Relaxed structures: KCNS

Films of KCNS with (010) faces were cut to different thicknesses. Each has the bulk's composition, and bare surfaces. The in-plane lattice was held at the bulk's, and all atoms relaxed.

The (010) surface of KCNS (Pbcm), 6.6 Å film, relaxed in r2SCAN+rVV10:
16
Lattice="7.3579 0 0 0 6.6317 0 0 0 18.5063" pbc="T T F"
S 1.839 3.805 6.466
N 5.518 6.259 6.796
C 5.518 5.267 7.424
C 1.839 4.945 7.619
K 0.012 1.368 7.821
K 3.667 1.368 7.821
S 5.518 3.935 8.382
N 1.839 5.804 8.438
N 5.518 0.828 10.068
S 1.839 2.697 10.125
K 3.691 5.264 10.686
K 7.346 5.264 10.686
C 5.518 1.687 10.888
C 1.839 1.365 11.083
N 1.839 0.373 11.71
S 5.518 2.826 12.04

The (010) surface of KCNS (Pbcm), 9.9 Å film, relaxed in r2SCAN+rVV10:
24
Lattice="7.3579 0 0 0 6.6317 0 0 0 21.7906" pbc="T T F"
S 1.839 3.891 6.516
N 5.518 6.154 6.718
C 5.518 5.2 7.402
K 3.688 1.312 7.697
K 7.349 1.312 7.697
C 1.839 5.001 7.699
S 5.518 3.923 8.431
N 1.839 5.837 8.541
N 5.518 0.687 9.877
S 1.839 2.681 9.936
C 5.518 1.529 10.705
K 0 5.264 10.895
K 3.679 5.264 10.895
C 1.839 1.529 11.086
N 1.839 0.687 11.914
S 5.518 2.681 11.854
N 5.518 5.837 13.249
S 1.839 3.923 13.359
K 0.009 1.312 14.094
K 3.67 1.312 14.094
C 5.518 5.001 14.091
C 1.839 5.2 14.389
N 1.839 6.154 15.073
S 5.518 3.891 15.275

The (010) surface of KCNS (Pbcm), 13.1 Å film, relaxed in r2SCAN+rVV10:
32
Lattice="7.3579 0 0 0 6.6317 0 0 0 25.075" pbc="T T F"
S 1.839 3.871 6.511
N 5.518 6.168 6.693
C 5.518 5.212 7.375
K 3.688 1.32 7.688
K 7.349 1.32 7.688
C 1.839 4.987 7.688
S 5.518 3.931 8.4
N 1.839 5.829 8.524
N 5.518 0.735 9.846
S 1.839 2.633 9.969
C 5.518 1.558 10.693
K 3.687 5.302 10.821
K 7.35 5.302 10.821
C 1.839 1.503 11.144
S 5.518 2.681 11.868
N 1.839 0.684 11.994
N 5.518 5.948 13.081
S 1.839 3.95 13.207
C 5.518 5.129 13.931
K 0.008 1.33 14.254
K 3.671 1.33 14.254
C 1.839 5.073 14.382
S 5.518 3.999 15.106
N 1.839 5.897 15.229
N 5.518 0.803 16.551
S 1.839 2.701 16.675
C 5.518 1.645 17.387
K 0.009 5.311 17.387
K 3.67 5.311 17.387
C 1.839 1.42 17.7
N 1.839 0.464 18.382
S 5.518 2.761 18.564

The (010) surface of KCNS (Pbcm), 16.4 Å film, relaxed in r2SCAN+rVV10:
40
Lattice="7.3579 0 0 0 6.6317 0 0 0 28.3593" pbc="T T F"
S 1.839 3.877 6.499
N 5.518 6.169 6.68
C 5.518 5.213 7.361
K 3.687 1.322 7.676
K 7.35 1.322 7.676
C 1.839 4.993 7.677
S 5.518 3.932 8.387
N 1.839 5.835 8.513
N 5.518 0.725 9.827
S 1.839 2.65 9.959
C 5.518 1.549 10.674
K 3.688 5.295 10.815
K 7.349 5.295 10.815
C 1.839 1.514 11.128
S 5.518 2.675 11.847
N 1.839 0.688 11.971
N 5.518 5.897 13.061
S 1.839 3.989 13.236
C 5.518 5.094 13.927
K 0 1.28 14.18
K 3.679 1.28 14.18
C 1.839 5.094 14.432
S 5.518 3.989 15.123
N 1.839 5.897 15.299
N 5.518 0.688 16.388
S 1.839 2.675 16.513
C 5.518 1.514 17.232
K 0.009 5.295 17.544
K 3.67 5.295 17.544
C 1.839 1.549 17.685
S 5.518 2.65 18.4
N 1.839 0.725 18.532
N 5.518 5.835 19.846
S 1.839 3.932 19.973
K 0.008 1.322 20.684
K 3.671 1.322 20.684
C 5.518 4.993 20.683
C 1.839 5.213 20.998
N 1.839 6.169 21.68
S 5.518 3.877 21.861
